Relaxed structures: SrMg2SnSi

In SrMg2SnSi, every Mg atom was replaced by Al, Ag or Cd. Each began in the structure of SrMg2SnSi, and the atoms and the lattice relaxed within its symmetry.

SrMg2SnSi (I4mm), relaxed in PBEsol (our DFT code):
{"group": "I4mm", "cell": {"a": 4.584, "c": 11.779}, "sites": [["Mg", "4b", 0, 0.5, 0.2599], ["Si", "2a", 0, 0, 0.3859], ["Sn", "2a", 0, 0, 0.6108], ["Sr", "2a", 0, 0, 0.0007]]}

SrMg2SnSi (I4mm), relaxed in BLYP (VASP):
{"group": "I4mm", "cell": {"a": 4.709, "c": 12.016}, "sites": [["Mg", "4b", 0, 0.5, 0.2598], ["Si", "2a", 0, 0, 0.3818], ["Sn", "2a", 0, 0, 0.6127], ["Sr", "2a", 0, 0, 0.0031]]}

SrMg2SnSi (I4mm), relaxed in SCAN+rVV10 (VASP):
{"group": "I4mm", "cell": {"a": 4.601, "c": 11.754}, "sites": [["Mg", "4b", 0, 0.5, 0.2597], ["Si", "2a", 0, 0, 0.3842], ["Sn", "2a", 0, 0, 0.6122], ["Sr", "2a", 0, 0, 0.0014]]}

SrMg2SnSi (I4mm), relaxed in LDA (SIESTA):
{"group": "I4mm", "cell": {"a": 4.527, "c": 11.745}, "sites": [["Mg", "4b", 0, 0.5, 0.26], ["Si", "2a", 0, 0, 0.3862], ["Sn", "2a", 0, 0, 0.6105], ["Sr", "2a", 0, 0, 0.0004]]}

SrAl2SnSi (I4mm), relaxed in SCAN+rVV10 (VASP):
{"group": "I4mm", "cell": {"a": 4.309, "c": 12.472}, "sites": [["Al", "4b", 0, 0.5, 0.2628], ["Si", "2a", 0, 0, 0.3735], ["Sn", "2a", 0, 0, 0.6245], ["Sr", "2a", 0, 0, 0.9935]]}

SrAl2SnSi (I4mm), relaxed in HSE06 (our DFT code) (doubtful: it relaxed to a cell whose proportions differ from the given one's by over 8%):
{"group": "I4mm", "cell": {"a": 4.24, "c": 13.277}, "sites": [["Al", "4b", 0, 0.5, 0.2624], ["Si", "2a", 0, 0, 0.3722], ["Sn", "2a", 0, 0, 0.6296], ["Sr", "2a", 0, 0, 0.9906]]}

SrAl2SnSi (I4mm), relaxed in LDA (SIESTA):
{"group": "I4mm", "cell": {"a": 4.282, "c": 12.105}, "sites": [["Al", "4b", 0, 0.5, 0.2634], ["Si", "2a", 0, 0, 0.3782], ["Sn", "2a", 0, 0, 0.62], ["Sr", "2a", 0, 0, 0.9922]]}

SrAg2SnSi (I4mm), relaxed in BLYP (VASP):
{"group": "I4mm", "cell": {"a": 4.698, "c": 11.347}, "sites": [["Ag", "4b", 0, 0.5, 0.2651], ["Si", "2a", 0, 0, 0.3777], ["Sn", "2a", 0, 0, 0.6131], ["Sr", "2a", 0, 0, 0.9961]]}

SrAg2SnSi (I4mm), relaxed in r2SCAN (our DFT code):
{"group": "I4mm", "cell": {"a": 4.532, "c": 11.099}, "sites": [["Ag", "4b", 0, 0.5, 0.2639], ["Si", "2a", 0, 0, 0.3793], ["Sn", "2a", 0, 0, 0.6137], ["Sr", "2a", 0, 0, 0.9963]]}

SrAg2SnSi (I4mm), relaxed in SCAN+rVV10 (VASP):
{"group": "I4mm", "cell": {"a": 4.51, "c": 10.936}, "sites": [["Ag", "4b", 0, 0.5, 0.2641], ["Si", "2a", 0, 0, 0.3765], ["Sn", "2a", 0, 0, 0.6148], ["Sr", "2a", 0, 0, 0.9976]]}

SrAg2SnSi (I4mm), relaxed in HSE06 (our DFT code):
{"group": "I4mm", "cell": {"a": 4.55, "c": 11.089}, "sites": [["Ag", "4b", 0, 0.5, 0.2638], ["Si", "2a", 0, 0, 0.3805], ["Sn", "2a", 0, 0, 0.6129], ["Sr", "2a", 0, 0, 0.9963]]}

SrAg2SnSi (I4mm), relaxed in LDA (SIESTA):
{"group": "I4mm", "cell": {"a": 4.431, "c": 10.881}, "sites": [["Ag", "4b", 0, 0.5, 0.2645], ["Si", "2a", 0, 0, 0.377], ["Sn", "2a", 0, 0, 0.614], ["Sr", "2a", 0, 0, 0.9972]]}

SrCd2SnSi (I4mm), relaxed in BLYP (VASP):
{"group": "I4mm", "cell": {"a": 4.834, "c": 12.126}, "sites": [["Cd", "4b", 0, 0.5, 0.2611], ["Si", "2a", 0, 0, 0.3855], ["Sn", "2a", 0, 0, 0.6085], ["Sr", "2a", 0, 0, 0.0011]]}

SrCd2SnSi (I4mm), relaxed in r2SCAN (our DFT code):
{"group": "I4mm", "cell": {"a": 4.69, "c": 11.573}, "sites": [["Cd", "4b", 0, 0.5, 0.2606], ["Si", "2a", 0, 0, 0.384], ["Sn", "2a", 0, 0, 0.6108], ["Sr", "2a", 0, 0, 0.0011]]}

SrCd2SnSi (I4mm), relaxed in SCAN+rVV10 (VASP):
{"group": "I4mm", "cell": {"a": 4.67, "c": 11.373}, "sites": [["Cd", "4b", 0, 0.5, 0.2605], ["Si", "2a", 0, 0, 0.3832], ["Sn", "2a", 0, 0, 0.6122], ["Sr", "2a", 0, 0, 0.0008]]}

SrCd2SnSi (I4mm), relaxed in HSE06 (our DFT code):
{"group": "I4mm", "cell": {"a": 4.699, "c": 11.585}, "sites": [["Cd", "4b", 0, 0.5, 0.2604], ["Si", "2a", 0, 0, 0.3846], ["Sn", "2a", 0, 0, 0.6106], ["Sr", "2a", 0, 0, 0.001]]}

SrCd2SnSi (I4mm), relaxed in LDA (SIESTA):
{"group": "I4mm", "cell": {"a": 4.53, "c": 11.483}, "sites": [["Cd", "4b", 0, 0.5, 0.2618], ["Si", "2a", 0, 0, 0.3838], ["Sn", "2a", 0, 0, 0.61], ["Sr", "2a", 0, 0, 0.9997]]}

SrAg2SnSi (I4mm), held on the lattice of SrMg2SnSi, relaxed in PBEsol (our DFT code):
{"group": "I4mm", "cell": {"a": 4.584, "c": 11.779}, "sites": [["Ag", "4b", 0, 0.5, 0.2661], ["Si", "2a", 0, 0, 0.379], ["Sn", "2a", 0, 0, 0.6153], ["Sr", "2a", 0, 0, 0.9908]]}

SrAg2SnSi (I4mm), held on the lattice of SrMg2SnSi, relaxed in BLYP (VASP):
{"group": "I4mm", "cell": {"a": 4.709, "c": 12.018}, "sites": [["Ag", "4b", 0, 0.5, 0.2668], ["Si", "2a", 0, 0, 0.3816], ["Sn", "2a", 0, 0, 0.6119], ["Sr", "2a", 0, 0, 0.9902]]}

SrAg2SnSi (I4mm), held on the lattice of SrMg2SnSi, relaxed in r2SCAN (our DFT code):
{"group": "I4mm", "cell": {"a": 4.632, "c": 11.789}, "sites": [["Ag", "4b", 0, 0.5, 0.2653], ["Si", "2a", 0, 0, 0.3819], ["Sn", "2a", 0, 0, 0.6132], ["Sr", "2a", 0, 0, 0.9914]]}

SrAg2SnSi (I4mm), held on the lattice of SrMg2SnSi, relaxed in SCAN+rVV10 (VASP):
{"group": "I4mm", "cell": {"a": 4.601, "c": 11.754}, "sites": [["Ag", "4b", 0, 0.5, 0.2661], ["Si", "2a", 0, 0, 0.3789], ["Sn", "2a", 0, 0, 0.6148], ["Sr", "2a", 0, 0, 0.9912]]}

SrAg2SnSi (I4mm), held on the lattice of SrMg2SnSi, relaxed in HSE06 (our DFT code):
{"group": "I4mm", "cell": {"a": 4.637, "c": 11.76}, "sites": [["Ag", "4b", 0, 0.5, 0.265], ["Si", "2a", 0, 0, 0.3838], ["Sn", "2a", 0, 0, 0.6119], ["Sr", "2a", 0, 0, 0.9915]]}

SrAg2SnSi (I4mm), held on the lattice of SrMg2SnSi, relaxed in LDA (SIESTA):
{"group": "I4mm", "cell": {"a": 4.527, "c": 11.746}, "sites": [["Ag", "4b", 0, 0.5, 0.2665], ["Si", "2a", 0, 0, 0.3781], ["Sn", "2a", 0, 0, 0.6157], ["Sr", "2a", 0, 0, 0.9903]]}
